Relaxed structures: YScAgCu

The outermost plane of Y on both faces of a (110) film of YScAgCu was replaced by La, Dy or Lu. The film has 16 atoms in its cell. They relaxed, at the in-plane lattice that an earlier step gave it.

A (110) film of YScAgCu, about 10 Å thick, relaxed in PBEsol:
16
Lattice="6.8244 0 0 0 4.8256 0 0 0 20.239" pbc="T T F"
Y 3.424 2.413 6.191
Ag 1.558 0 6.636
Sc 0.016 2.413 6.611
Cu 5.253 0 6.815
Cu 1.923 2.413 8.521
Ag 4.944 2.413 8.622
Sc 3.37 0 8.754
Y 6.809 0 9.106
Y 3.397 2.413 11.133
Sc 6.783 2.413 11.485
Ag 1.531 0 11.617
Cu 5.336 0 11.718
Cu 1.841 2.413 13.424
Sc 3.428 0 13.628
Ag 4.97 2.413 13.603
Y 0.012 0 14.048

A (110) film of YScAgCu, about 10 Å thick, relaxed in r2SCAN:
16
Lattice="6.8244 0 0 0 4.8256 0 0 0 20.239" pbc="T T F"
Y 3.427 2.413 6.087
Sc 0.012 2.413 6.533
Ag 1.542 0 6.555
Cu 5.271 0 6.743
Cu 1.929 2.413 8.455
Ag 4.935 2.413 8.567
Sc 3.368 0 8.687
Y 6.814 0 9.1
Y 3.401 2.413 11.139
Sc 6.78 2.413 11.552
Ag 1.523 0 11.672
Cu 5.341 0 11.784
Cu 1.859 2.413 13.496
Sc 3.424 0 13.706
Ag 4.955 2.413 13.684
Y 0.015 0 14.152

A (110) film of YScAgCu, about 10 Å thick, with La for the outermost Y, relaxed in PBEsol:
16
Lattice="6.8244 0 0 0 4.8256 0 0 0 20.8556" pbc="T T F"
La 3.449 2.413 6.251
Ag 1.476 0 6.944
Sc 0.011 2.413 6.94
Cu 5.331 0 7.112
Cu 1.977 2.413 8.752
Ag 4.897 2.413 8.881
Sc 3.362 0 9.02
Y 6.795 0 9.454
Y 3.383 2.413 11.402
Sc 6.774 2.413 11.835
Ag 1.485 0 11.974
Cu 5.389 0 12.103
Cu 1.919 2.413 13.743
Sc 3.424 0 13.916
Ag 4.888 2.413 13.912
La 0.036 0 14.604

A (110) film of YScAgCu, about 10 Å thick, with La for the outermost Y, relaxed in r2SCAN:
16
Lattice="6.8244 0 0 0 4.8256 0 0 0 20.8556" pbc="T T F"
La 3.456 2.413 6.136
Ag 1.466 0 6.868
Sc 0.007 2.413 6.867
Cu 5.343 0 7.041
Cu 1.975 2.413 8.697
Ag 4.892 2.413 8.832
Sc 3.359 0 8.961
Y 6.799 0 9.444
Y 3.387 2.413 11.411
Sc 6.771 2.413 11.895
Ag 1.48 0 12.023
Cu 5.387 0 12.159
Cu 1.931 2.413 13.814
Sc 3.42 0 13.989
Ag 4.878 2.413 13.988
La 0.043 0 14.719

A (110) film of YScAgCu, about 10 Å thick, with Lu for the outermost Y, relaxed in PBEsol:
16
Lattice="6.8244 0 0 0 4.8256 0 0 0 20.8556" pbc="T T F"
Lu 3.417 2.413 6.618
Ag 1.605 0 6.943
Sc 0.015 2.413 6.905
Cu 5.204 0 7.128
Cu 1.893 2.413 8.869
Ag 4.972 2.413 8.965
Sc 3.375 0 9.092
Y 6.817 0 9.385
Y 3.405 2.413 11.471
Sc 6.787 2.413 11.763
Ag 1.56 0 11.891
Cu 5.305 0 11.987
Cu 1.792 2.413 13.728
Ag 5.017 2.413 13.913
Sc 3.427 0 13.95
Lu 0.005 0 14.238

A (110) film of YScAgCu, about 10 Å thick, with Lu for the outermost Y, relaxed in r2SCAN:
16
Lattice="6.8244 0 0 0 4.8256 0 0 0 20.8556" pbc="T T F"
Lu 3.418 2.413 6.53
Sc 0.012 2.413 6.826
Ag 1.593 0 6.864
Cu 5.218 0 7.058
Cu 1.902 2.413 8.805
Ag 4.962 2.413 8.912
Sc 3.371 0 9.032
Y 6.821 0 9.378
Y 3.409 2.413 11.477
Sc 6.783 2.413 11.824
Ag 1.55 0 11.944
Cu 5.314 0 12.051
Cu 1.806 2.413 13.798
Sc 3.424 0 14.03
Ag 5.005 2.413 13.992
Lu 0.006 0 14.325
